Relaxed structures: BaCu2O2

In BaCu2O2, one Cu atom in 12 was replaced by Co, Ni or Pb. All runs used one cell of 30 atoms, in which the atoms and the lattice relaxed.

BaCu2O2 (I41/amd), relaxed in r2SCAN+rVV10 (our DFT code):
{"group": "I4_1/amd", "origin": 2, "cell": {"a": 5.684, "c": 10.021}, "sites": [["Ba", "4a", 0, 0.25, 0.875], ["Cu", "8d", 0, 0, 0.5], ["O", "8e", 0, 0.25, 0.1362]]}

BaCu2O2 (started in I41/amd), relaxed in vdW-DF (SIESTA):
{"group": "Fddd", "origin": 2, "cell": {"a": 8.317, "b": 8.32, "c": 10.333}, "sites": [["Ba", "8a", 0.125, 0.125, 0.125], ["Cu", "16d", 0, 0, 0.5], ["O", "16g", 0.125, 0.125, 0.3843]]}

Co substituting for Cu in BaCu2O2 (I41/amd), 1 in 12, spin-polarized, relaxed in r2SCAN (our DFT code):
30
Lattice="2.8786 2.8789 -5.0242 2.879 2.8394 5.002 11.5158 -5.7189 0.0229" pbc="T T T"
O 8.631 0.002 -4.903
O 14.4 -2.833 -2.604
Ba 11.533 -2.841 -2.501
Ba 5.765 2.875 -2.514
O 5.746 -0.005 -2.392
O 11.497 -0.016 -2.368
Cu 4.318 0.005 -1.253
Cu 7.176 0.002 -1.261
Cu 12.955 0.004 -1.253
Cu 10.068 -0.007 -1.228
O 2.891 0.014 -0.114
O 8.606 0.012 -0.131
O 14.413 0.025 -0.138
Ba 8.62 -2.869 0.017
Ba 2.903 2.874 -0.002
Ba 8.629 2.852 -0.015
O 11.516 -2.856 0.139
O 5.763 2.859 0.117
Cu 5.758 1.424 1.248
Cu 11.509 1.389 1.203
Cu 5.767 4.294 1.244
Cu 11.523 -4.259 1.315
Cu 5.748 -1.445 1.252
Co 11.516 -1.435 1.259
O 5.753 -0.011 2.378
O 11.515 -0.014 2.38
Ba 8.613 -0.025 2.497
O 2.91 2.837 2.627
Cu 12.964 -2.863 3.747
Cu 4.339 2.847 3.757

Co substituting for Cu in BaCu2O2 (I41/amd), 1 in 12, spin-polarized, relaxed in r2SCAN+rVV10 (our DFT code):
30
Lattice="2.8545 2.8562 -5.0186 2.8558 2.816 4.9964 11.4221 -5.6738 0.0244" pbc="T T T"
O 8.559 0.002 -4.907
O 14.283 -2.81 -2.59
Ba 11.437 -2.82 -2.498
Ba 5.718 2.852 -2.51
O 5.698 -0.004 -2.4
O 11.401 -0.015 -2.373
Cu 4.283 0.005 -1.251
Cu 7.117 0.001 -1.259
Cu 12.849 0.004 -1.25
Cu 9.985 -0.008 -1.224
O 2.868 0.013 -0.103
O 8.533 0.008 -0.119
O 14.297 0.023 -0.127
Ba 8.551 -2.845 0.02
Ba 8.558 2.83 -0.015
Ba 2.877 2.85 -0.003
O 11.422 -2.834 0.129
O 5.716 2.836 0.107
Cu 5.711 1.413 1.247
Cu 11.414 1.374 1.201
Cu 5.721 4.26 1.241
Cu 11.429 -4.223 1.317
Cu 5.701 -1.435 1.253
Co 11.422 -1.424 1.259
O 5.705 -0.011 2.387
O 11.421 -0.015 2.389
Ba 8.544 -0.025 2.496
O 2.888 2.817 2.613
Cu 12.858 -2.84 3.742
Cu 4.304 2.824 3.753

Co substituting for Cu in BaCu2O2 (I41/amd), 1 in 12, spin-polarized, relaxed in vdW-DF (SIESTA):
30
Lattice="2.9548 2.9534 -5.1739 2.9576 2.9069 5.149 11.8206 -5.8561 0.0298" pbc="T T T"
O 8.862 0.003 -5.081
Ba 11.835 -2.907 -2.571
O 14.779 -2.892 -2.642
Ba 5.921 2.953 -2.59
O 5.9 -0.01 -2.491
O 11.796 -0.028 -2.468
Cu 4.433 0.007 -1.289
Cu 7.367 0.001 -1.297
Cu 13.299 0.009 -1.287
Cu 10.344 -0.011 -1.245
O 2.966 0.023 -0.088
O 8.829 0.017 -0.1
O 14.802 0.046 -0.106
Ba 8.851 -2.936 0.022
Ba 8.857 2.921 -0.013
Ba 2.979 2.954 -0.003
O 11.818 -2.896 0.137
O 5.916 2.934 0.089
Cu 11.816 1.387 1.197
Cu 5.899 -1.489 1.296
Co 11.822 -1.468 1.3
Cu 5.912 1.46 1.285
Cu 5.924 4.409 1.275
Cu 11.828 -4.323 1.404
O 5.907 -0.013 2.482
O 11.826 -0.039 2.463
Ba 8.845 -0.033 2.573
O 2.995 2.904 2.671
Cu 13.3 -2.924 3.846
Cu 4.457 2.919 3.868

Ni substituting for Cu in BaCu2O2 (I41/amd), 1 in 12, spin-polarized, relaxed in r2SCAN (our DFT code):
30
Lattice="2.8686 2.8709 -5.0292 2.8697 2.8373 5.0109 11.4792 -5.7107 0.0202" pbc="T T T"
O 8.605 -0.013 -4.904
O 14.351 -2.819 -2.614
Ba 11.472 -2.856 -2.511
Ba 5.744 2.865 -2.514
O 5.731 -0.009 -2.394
O 11.463 -0.027 -2.371
Cu 4.304 0.004 -1.255
Cu 7.157 0.003 -1.258
Cu 12.913 0.002 -1.254
Cu 10.035 -0.004 -1.235
O 2.878 0.016 -0.115
O 8.585 0.016 -0.126
O 14.363 0.031 -0.136
Ba 8.615 -2.847 0.022
Ba 14.347 -2.84 0.014
Ba 8.603 2.85 -0.013
O 11.479 -2.847 0.124
O 5.74 2.859 0.121
Cu 11.475 1.358 1.196
Cu 5.742 4.298 1.242
Cu 11.483 -4.224 1.326
Cu 5.736 -1.453 1.259
Ni 11.479 -1.433 1.261
Cu 5.739 1.422 1.251
O 5.739 -0.014 2.381
O 11.479 -0.019 2.398
Ba 8.611 -0.027 2.508
O 2.894 2.828 2.627
Cu 12.922 -2.862 3.757
Cu 4.321 2.841 3.76

Ni substituting for Cu in BaCu2O2 (I41/amd), 1 in 12, spin-polarized, relaxed in r2SCAN+rVV10 (our DFT code):
30
Lattice="2.8454 2.8502 -5.0246 2.8464 2.8128 5.0039 11.3848 -5.6643 0.0223" pbc="T T T"
O 8.536 -0.012 -4.909
O 14.233 -2.793 -2.6
Ba 11.378 -2.831 -2.507
Ba 5.697 2.844 -2.512
O 5.683 -0.008 -2.403
O 11.368 -0.025 -2.378
Cu 4.269 0.004 -1.253
Cu 7.097 0.004 -1.257
Cu 12.807 0.004 -1.252
Cu 9.953 -0.002 -1.231
O 2.855 0.017 -0.104
O 8.512 0.017 -0.115
O 14.247 0.032 -0.127
Ba 8.545 -2.825 0.023
Ba 14.229 -2.816 0.015
Ba 8.533 2.828 -0.015
O 11.385 -2.825 0.115
O 5.693 2.836 0.11
Cu 11.381 1.34 1.187
Cu 5.692 1.411 1.249
Cu 5.696 4.265 1.238
Cu 11.388 -4.183 1.333
Cu 5.689 -1.444 1.259
Ni 11.385 -1.421 1.26
O 5.692 -0.015 2.388
O 11.384 -0.018 2.405
Ba 8.54 -0.027 2.504
O 2.872 2.805 2.612
Cu 12.816 -2.84 3.751
Cu 4.287 2.818 3.755

Ni substituting for Cu in BaCu2O2 (I41/amd), 1 in 12, spin-polarized, relaxed in vdW-DF (SIESTA):
30
Lattice="2.9437 2.9419 -5.1798 2.9459 2.9065 5.161 11.7786 -5.8479 0.0226" pbc="T T T"
O 8.83 -0.019 -5.08
O 14.726 -2.878 -2.661
Ba 11.766 -2.922 -2.586
Ba 5.896 2.941 -2.591
O 5.884 -0.014 -2.493
O 11.756 -0.036 -2.468
Cu 4.417 0.005 -1.292
Cu 7.346 0.001 -1.293
Cu 13.251 0.005 -1.29
Cu 10.308 -0.008 -1.248
O 2.95 0.023 -0.09
O 8.805 0.019 -0.092
O 14.745 0.046 -0.111
Ba 8.846 -2.917 0.025
Ba 14.718 -2.902 0.013
Ba 8.827 2.917 -0.011
O 11.776 -2.9 0.105
O 5.891 2.933 0.093
Cu 11.774 1.353 1.196
Cu 5.884 -1.498 1.304
Ni 11.779 -1.466 1.3
Cu 5.89 1.458 1.289
Cu 5.896 4.413 1.274
Cu 11.784 -4.285 1.405
O 5.888 -0.017 2.484
O 11.782 -0.032 2.495
Ba 8.841 -0.03 2.588
O 2.975 2.897 2.67
Cu 13.25 -2.924 3.848
Cu 4.434 2.914 3.871

Pb substituting for Cu in BaCu2O2 (I41/amd), 1 in 12, spin-polarized, relaxed in r2SCAN (our DFT code):
30
Lattice="2.9123 2.9049 -4.9551 2.8958 3.0938 5.0509 11.496 -5.8778 -0.1232" pbc="T T T"
Cu 8.611 -1.14 -3.541
Ba 11.553 -2.956 -2.692
O 2.907 2.768 -2.64
Ba 5.813 2.907 -2.476
O 5.783 -0.025 -2.36
O 11.468 -0.269 -2.21
Cu 4.328 0.007 -1.258
Cu 12.98 0.067 -1.271
Cu 7.203 0.111 -1.202
Cu 10.054 -0.001 -1.106
O 14.492 0.403 -0.333
O 11.606 -3.345 -0.243
O 2.873 0.038 -0.155
O 8.608 0.322 -0.05
Ba 2.917 2.86 -0.029
Ba 8.599 -2.909 0.054
O 5.749 -2.755 0.125
Ba 8.652 3.105 0.056
O 5.767 2.997 0.151
Cu 11.541 -4.725 0.903
Pb 11.524 -1.385 1.206
Cu 5.776 -1.295 1.219
Cu 5.776 1.554 1.268
Cu 5.776 4.402 1.316
O 5.785 0.11 2.384
Ba 8.635 0.247 2.564
O 2.944 2.785 2.586
O 11.442 0.574 2.655
Cu 12.994 -2.77 3.518
Cu 4.349 2.996 3.738

Pb substituting for Cu in BaCu2O2 (I41/amd), 1 in 12, spin-polarized, relaxed in r2SCAN+rVV10 (our DFT code):
30
Lattice="2.9001 2.8385 -4.9872 2.8687 3.0261 5.0765 11.416 -5.7439 -0.143" pbc="T T T"
Cu 8.556 -1.123 -3.584
Ba 11.476 -2.872 -2.718
O 2.901 2.721 -2.63
Ba 5.784 2.858 -2.504
O 5.735 -0.018 -2.399
O 11.372 -0.124 -2.262
Cu 4.3 0.007 -1.271
Cu 12.892 0.067 -1.298
Cu 7.134 0.073 -1.218
Cu 9.965 0.009 -1.127
O 11.501 -3.273 -0.293
O 14.413 0.259 -0.335
O 2.866 0.032 -0.143
Ba 8.54 -2.859 0.033
O 8.525 0.217 -0.04
Ba 2.922 2.867 -0.038
O 5.699 -2.708 0.087
O 5.738 2.94 0.124
Ba 8.585 3.02 0.05
Cu 11.46 -4.607 0.898
Pb 11.442 -1.352 1.195
Cu 5.72 -1.269 1.204
Cu 5.734 1.52 1.267
Cu 5.749 4.308 1.33
O 5.731 0.099 2.409
Ba 8.547 0.172 2.572
O 2.944 2.823 2.574
O 11.384 0.568 2.683
Cu 12.92 -2.714 3.518
Cu 4.335 2.967 3.751
